Computed properties of Hf4NbGa3 (I4/mmm)

This crystal was modelled from Ti4NbGa3 (I4/mmm) by replacing Ti by Hf.

r2SCAN: meta-GGA DFT (VASP), gave the structure
PBEsol: plane-wave DFT (VASP), relaxed for itself
MACE-MPA-0: machine-learned potential, relaxed for itself

Computing times, on virtual CPUs of a shared Intel Xeon server
Method | k-points | One run
r2SCAN (VASP) | 8×8×8 | not given
PBEsol (VASP) | 8×8×8 | not given
MACE-MPA-0 | n/a | under 1 s on 1 CPU
PBEsol+DMFT (w2dynamics) | 8×8×8 | 12 min on 8 CPUs
One run is the wall time to compute the 8-atom cell from scratch, at fixed geometry with those k-points, plus any analysis of its bands, orbitals and charges, which differs between methods. DMFT's k-points and times are for primitive cells, which can have fewer atoms, and one run covers its bands and all the iterations of its loop.

Optical values are for the mean permittivity over polarisations, from direct transitions, broadened by 0.1 eV or more, and lack excitons, local fields and phonons. They have a k-mesh of their own (12×12×12), which can leave them a few per cent off. Free electrons have Gaussian fillings of 0.2 eV here, and an assumed damping of 0.1 eV. In tests on known metals, the reflectance of orange or red light was typically 5 points off, but up to 30 in coloured ones such as copper and gold. In tests on known crystals, the index and extinction at 193 nm were typically 0.1 off, and at times 0.6. The density of states is a broadened average over interpolated bands, and can be 20% or more from the value at the Fermi level itself.

The crystal is tetragonal (I4/mmm). Its primitive cell in extended XYZ format, in Å:
8
Lattice="0 -4.6698 0 -4.6698 0 0 2.3349 -2.3349 -6.7624" pbc="T T T"
Hf -2.335 -4.67 -5.07
Hf 0 -2.335 -1.693
Hf 0 -2.335 -5.07
Hf -2.335 -4.67 -1.693
Ga -2.335 -2.335 0
Ga -2.335 -2.335 -3.491
Ga 0 -4.67 -3.271
Nb 0 0 0

Formation energy (eV/atom): r2SCAN gives −0.390, PBEsol gives −0.381, MACE-MPA-0 gives −0.333
Volume per atom (Å³): r2SCAN gives 18.43, PBEsol gives 18.04, MACE-MPA-0 gives 18.68
Reflectance at 589 nm (%): r2SCAN gives 59.9, PBEsol gives 61.1
Refractive index at 589 nm: r2SCAN gives 4.12, PBEsol gives 4.36
Extinction coefficient at 193 nm: r2SCAN gives 2.19, PBEsol gives 2.24
Bulk modulus (GPa): MACE-MPA-0 gives 141
Density of states at E_F (states/eV per atom): r2SCAN gives 0.31, PBEsol gives 0.34

It has no band gap in r2SCAN, and the states at the Fermi level are mainly Hf d. Dynamical mean-field theory (PBEsol+DMFT in w2dynamics; U = 3 eV and J = 0.48 eV on Nb d) describes the paramagnet at 600 K. Such results depend on U and J. The paramagnet is a Fermi liquid. It has a mass enhancement of 1.0 and no large unscreened d moment.

At 0 K, MACE-MPA-0 finds no imaginary vibration in a supercell of 64 atoms.